Relaxed structures: Ba2Al2O5

In Ba2Al2O5 at 20 GPa, every Al atom was replaced by Sc or Lu. Each began in the structure of Ba2Al2O5, and the atoms and the lattice relaxed at 20 GPa within its symmetry.

Ba2Al2O5 (P4/mmm), at 20 GPa, relaxed in PBEsol (VASP):
{"group": "P4/mmm", "cell": {"a": 3.695, "c": 7.737}, "sites": [["Al", "2h", 0.5, 0.5, 0.2281], ["Ba", "1a", 0, 0, 0], ["Ba", "1b", 0, 0, 0.5], ["O", "1c", 0.5, 0.5, 0], ["O", "4i", 0, 0.5, 0.2678]]}

Ba2Al2O5 (P4/mmm), at 20 GPa, relaxed in SCAN (VASP):
{"group": "P4/mmm", "cell": {"a": 3.699, "c": 7.811}, "sites": [["Al", "2h", 0.5, 0.5, 0.2256], ["Ba", "1a", 0, 0, 0], ["Ba", "1b", 0, 0, 0.5], ["O", "1c", 0.5, 0.5, 0], ["O", "4i", 0, 0.5, 0.2663]]}

Ba2Al2O5 (P4/mmm), at 20 GPa, relaxed in TM (VASP):
{"group": "P4/mmm", "cell": {"a": 3.705, "c": 7.774}, "sites": [["Al", "2h", 0.5, 0.5, 0.2275], ["Ba", "1a", 0, 0, 0], ["Ba", "1b", 0, 0, 0.5], ["O", "1c", 0.5, 0.5, 0], ["O", "4i", 0, 0.5, 0.2666]]}

Ba2Sc2O5 (P4/mmm), at 20 GPa, relaxed in HSE06 (VASP):
{"group": "P4/mmm", "cell": {"a": 4.008, "c": 7.678}, "sites": [["Ba", "1a", 0, 0, 0], ["Ba", "1b", 0, 0, 0.5], ["O", "1c", 0.5, 0.5, 0], ["O", "4i", 0, 0.5, 0.2827], ["Sc", "2h", 0.5, 0.5, 0.2475]]}

Ba2Sc2O5 (P4/mmm), at 20 GPa, relaxed in PBEsol (VASP):
{"group": "P4/mmm", "cell": {"a": 3.997, "c": 7.575}, "sites": [["Ba", "1a", 0, 0, 0], ["Ba", "1b", 0, 0, 0.5], ["O", "1c", 0.5, 0.5, 0], ["O", "4i", 0, 0.5, 0.2831], ["Sc", "2h", 0.5, 0.5, 0.2496]]}

Ba2Sc2O5 (P4/mmm), at 20 GPa, relaxed in r2SCAN (VASP):
{"group": "P4/mmm", "cell": {"a": 4.022, "c": 7.667}, "sites": [["Ba", "1a", 0, 0, 0], ["Ba", "1b", 0, 0, 0.5], ["O", "1c", 0.5, 0.5, 0], ["O", "4i", 0, 0.5, 0.2823], ["Sc", "2h", 0.5, 0.5, 0.2483]]}

Ba2Sc2O5 (P4/mmm), at 20 GPa, relaxed in SCAN (VASP):
{"group": "P4/mmm", "cell": {"a": 4.017, "c": 7.665}, "sites": [["Ba", "1a", 0, 0, 0], ["Ba", "1b", 0, 0, 0.5], ["O", "1c", 0.5, 0.5, 0], ["O", "4i", 0, 0.5, 0.2824], ["Sc", "2h", 0.5, 0.5, 0.248]]}

Ba2Sc2O5 (P4/mmm), at 20 GPa, relaxed in TM (VASP):
{"group": "P4/mmm", "cell": {"a": 4.033, "c": 7.584}, "sites": [["Ba", "1a", 0, 0, 0], ["Ba", "1b", 0, 0, 0.5], ["O", "1c", 0.5, 0.5, 0], ["O", "4i", 0, 0.5, 0.2828], ["Sc", "2h", 0.5, 0.5, 0.251]]}

Ba2Lu2O5 (P4/mmm), at 20 GPa, relaxed in HSE06 (VASP):
{"group": "P4/mmm", "cell": {"a": 4.191, "c": 7.62}, "sites": [["Ba", "1a", 0, 0, 0], ["Ba", "1b", 0, 0, 0.5], ["Lu", "2h", 0.5, 0.5, 0.2597], ["O", "1c", 0.5, 0.5, 0], ["O", "4i", 0, 0.5, 0.2902]]}

Ba2Lu2O5 (P4/mmm), at 20 GPa, relaxed in PBEsol (VASP):
{"group": "P4/mmm", "cell": {"a": 4.171, "c": 7.496}, "sites": [["Ba", "1a", 0, 0, 0], ["Ba", "1b", 0, 0, 0.5], ["Lu", "2h", 0.5, 0.5, 0.2619], ["O", "1c", 0.5, 0.5, 0], ["O", "4i", 0, 0.5, 0.2897]]}

Ba2Lu2O5 (P4/mmm), at 20 GPa, relaxed in r2SCAN (VASP):
{"group": "P4/mmm", "cell": {"a": 4.195, "c": 7.597}, "sites": [["Ba", "1a", 0, 0, 0], ["Ba", "1b", 0, 0, 0.5], ["Lu", "2h", 0.5, 0.5, 0.2603], ["O", "1c", 0.5, 0.5, 0], ["O", "4i", 0, 0.5, 0.289]]}

Ba2Lu2O5 (P4/mmm), at 20 GPa, relaxed in SCAN (VASP):
{"group": "P4/mmm", "cell": {"a": 4.177, "c": 7.584}, "sites": [["Ba", "1a", 0, 0, 0], ["Ba", "1b", 0, 0, 0.5], ["Lu", "2h", 0.5, 0.5, 0.2595], ["O", "1c", 0.5, 0.5, 0], ["O", "4i", 0, 0.5, 0.2887]]}
